Computed properties of BaSr3Ce2O6 (C2)

This crystal was derived from Ba2LaO3 (C2/c) by replacing 75% of the Ba by Sr in an ordered pattern, then replacing La by Ce.

PBEsol: plane-wave DFT (VASP), gave the structure
SevenNet-l3i5: machine-learned potential, relaxed for itself
r2SCAN: meta-GGA DFT (VASP), at the PBEsol geometry

Computing times, on virtual CPUs of a shared Intel Xeon server
Method | k-points | One run
PBEsol (VASP) | 6×6×6 | 3.8 min on 12 CPUs
r2SCAN (VASP) | 6×6×6 | 8.3 min on 12 CPUs
HSE06 (VASP) | 3×3×3 | 37 min on 16 CPUs
SevenNet-l3i5 | n/a | under 1 s on 1 CPU
One run is the wall time to compute the 12-atom cell from scratch, at fixed geometry with those k-points, plus any analysis of its bands, orbitals and charges, which differs between methods.

The density of states is a broadened average over interpolated bands, and can be 20% or more from the value at the Fermi level itself. Bulk BaSr3Ce2O6 was computed with parallel spins. At its relaxed geometry under PBEsol, one antiparallel start ends within 15 meV per magnetic atom, so the true order is left open.

Monoclinic, C2 (No. 5), with a = 6.261 Å, b = 10.885 Å, c = 6.258 Å, β = 109.6°
O 4c (0.242, 0.4933, 0.742), 4c (0.236, 0.6516, 0.255), 4c (0.262, 0.3548, 0.261)
Sr 2b (0, 0.6665, 1/2), 2a (0, 0.8331, 0), 2b (0, 0.3308, 1/2)
Ba 2a (0, 0.1686, 0)
Ce 2a (0, 0.5001, 0), 2b (0, 0.0015, 1/2)

At 0 K, SevenNet-l3i5 finds no imaginary vibration at the zone centre.

Property | PBEsol | SevenNet-l3i5 | r2SCAN
Formation energy (eV/atom) | −2.748 | −2.631 | n/a
Spin moment per atom (μB) | 0.17 | n/a | 0.18
Volume per atom (Å³) | 16.74 | 17.60 | n/a
Bulk modulus (GPa) | n/a | 88 | n/a
Density of states within 0.4 eV of E_F (states/eV per atom) | 1.15 | n/a | 0.41

It has no band gap in PBEsol, and the states at the Fermi level are mainly Ce f. In GPAW, PBEsol gives a density of states within 0.4 eV of E_F of 1.44 states/eV per atom.